Monoclinic AlIn3S2Se4 from first principles

AlIn3S2Se4 was derived from Ga2SSe2 (I41md) by replacing 25% of the Ga by Al in an ordered pattern, then replacing Ga by In.

How was it computed?
Structure relaxed by HSE06 in our DFT code. Also run on that structure: the hybrid DD-r2SCANH+SOC (our DFT code). Relaxed separately: r2SCAN (our DFT code).

Computing times, on virtual CPUs of a shared AMD EPYC server
Method | k-points | One run
HSE06 (our DFT code) | 3×3×3 | 71 s on 2 CPUs
r2SCAN (our DFT code) | 5×5×5 | 2.7 min on 1 CPU
LAK (VASP) | 5×5×5 | not given
LMBJ (VASP) | 5×5×5 | not given
DD-r2SCANH+SOC (our DFT code) | 3×3×3 | 4.2 min on 8 CPUs
One run is the wall time to compute the 10-atom cell from scratch, at fixed geometry with those k-points, plus any analysis of its bands, orbitals and charges, which differs between methods. One run of DD-r2SCANH+SOC (our DFT code) leaves out the run for its permittivity. Semilocal runs correct the energies, forces and stresses of HSE06 (our DFT code) for a coarse k-mesh, and a single run's time leaves them out.

The formation energy's elemental references include the S8 molecule. DD-r2SCANH is a dielectric-dependent global hybrid on r2SCAN, whose share of exact exchange is 1/ε∞. By the cell's electronic permittivity in r2SCAN, 1/ε∞ is 21.2%.

Where are the atoms?
The crystal is monoclinic (Cm). Its primitive cell in fractional coordinates:
a, b, c = 7.784, 8.101, 8.101 Å; α, β, γ = 124.99°, 125.64°, 82.02°
S 0.6325 0.6299 0.0026
S 0.3609 0.8966 0.4644
Al 0.2257 0.0016 0.2241
In 0.7574 0.0075 0.2686
In 0.7599 0.0038 0.7561
In 0.7574 0.4888 0.7499
Se 0.4498 0.2023 0.2475
Se 0.9737 0.2136 0.2561
Se 0.992 0.2215 0.7705
Se 0.9737 0.7176 0.7601

Al has 1 S at 2.21 and 3 Se at 2.40 to 2.45 Å; In has 1 S at 2.40 to 2.41 and 3 Se at 2.61 to 2.66 Å.

What does the calculation predict?
Property | HSE06 | r2SCAN | DD-r2SCANH+SOC
Band gap (eV) | 2.31 | 1.85 | 2.98
Formation energy (eV/atom) | −0.737 | −0.769 | n/a
Volume per atom (Å³) | 32.51 | 32.23 | n/a
Harmonic-mean electron mass (m_e) | n/a | 0.268 | n/a

In HSE06 the gap is direct.

What is known of its stability?
At 0 K, HSE06 finds no imaginary vibration at the zone centre.